Relaxed structures: LiAgTa2O6

One point defect at a time was put into LiAgTa2O6: Ag vacancy; Ta vacancy (site 2 of 2). The perfect cell has 40 atoms. Its lattice was held, and the atoms relaxed.

LiAgTa2O6 (R3), relaxed in PBE (Quantum ESPRESSO):
{"group": "R3", "cell": {"a": 5.412, "c": 13.977}, "sites": [["Ag", "3a", 0, 0, 0.7493], ["Li", "3a", 0, 0, 0.2915], ["O", "9b", 0.0668, 0.7331, 0.5741], ["O", "9b", 0.1043, 0.3427, 0.0704], ["Ta", "3a", 0, 0, 0.5038], ["Ta", "3a", 0, 0, 0.9981]]}

A neutral Ag vacancy in LiAgTa2O6 (R3), 40-atom cell, spin-polarized, relaxed in PBE (Quantum ESPRESSO):
{"group": "R3", "cell": {"a": 10.823, "c": 13.977}, "sites": [["Ag", "9b", 0.1676, 0.3398, 0.5775], ["Li", "3a", 0, 0, 0.7124], ["Li", "9b", 0.0003, 0.4987, 0.7075], ["O", "9b", 0.0036, 0.6999, 0.7587], ["O", "9b", 0.037, 0.1677, 0.4281], ["O", "9b", 0.0501, 0.8787, 0.9298], ["O", "9b", 0.0512, 0.3819, 0.9303], ["O", "9b", 0.1216, 0.6735, 0.9297], ["O", "9b", 0.1308, 0.4629, 0.428], ["O", "9b", 0.1624, 0.1199, 0.5979], ["O", "9b", 0.1647, 0.0287, 0.0913], ["Ta", "3a", 0, 0, 0.0033], ["Ta", "3a", 0, 0, 0.4986], ["Ta", "9b", 0.0054, 0.5067, 0.0016], ["Ta", "9b", 0.1689, 0.3405, 0.8293]]}

A neutral Ta vacancy (site 2 of 2) in LiAgTa2O6 (R3), 40-atom cell, spin-polarized, relaxed in PBE (Quantum ESPRESSO):
{"group": "R3", "cell": {"a": 10.823, "c": 13.977}, "sites": [["Ag", "3a", 0, 0, 0.3356], ["Ag", "9b", 0.0758, 0.5057, 0.2404], ["Li", "3a", 0, 0, 0.6864], ["Li", "9b", 0.0161, 0.4961, 0.7145], ["O", "9b", 0.0003, 0.2875, 0.2536], ["O", "9b", 0.0048, 0.2042, 0.753], ["O", "9b", 0.0183, 0.1803, 0.4225], ["O", "9b", 0.0234, 0.6681, 0.4287], ["O", "9b", 0.0471, 0.8732, 0.9241], ["O", "9b", 0.1434, 0.6778, 0.9322], ["O", "9b", 0.1675, 0.0379, 0.0852], ["O", "9b", 0.1746, 0.1245, 0.6016], ["Ta", "3a", 0, 0, 0.9913], ["Ta", "9b", 0.0115, 0.5216, 0.0105], ["Ta", "9b", 0.1622, 0.3369, 0.8283]]}
